Relaxed structures: PtAu

The Pt and Au atoms of PtAu were arranged in different patterns on the sites that they share. All patterns used one cell of 8 atoms, and the atoms and the lattice relaxed.

PtAu (Imma), relaxed in PBEsol (ABINIT):
{"group": "Imma", "cell": {"a": 5.662, "b": 7.932, "c": 5.709}, "sites": [["Au", "4b", 0, 0, 0.5], ["Au", "4d", 0.25, 0.25, 0.75], ["Pt", "4a", 0, 0, 0], ["Pt", "4c", 0.25, 0.25, 0.25]]}

PtAu (Fd-3m), relaxed in PBEsol (ABINIT):
{"group": "Fd-3m", "origin": 2, "cell": {"a": 8.003}, "sites": [["Au", "16c", 0, 0, 0], ["Pt", "16d", 0, 0, 0.5]]}
